Relaxed structures: FePd

In FePd, every Pd atom was replaced by Co, Ni or Pt. Each began in the structure of FePd, and the atoms and the lattice relaxed within its symmetry.

FeCo (Pm-3m), held on the lattice of FePd, spin-polarized, relaxed in PBE (VASP):
{"group": "Pm-3m", "cell": {"a": 3.049}, "sites": [["Co", "1b", 0.5, 0.5, 0.5], ["Fe", "1a", 0, 0, 0]]}
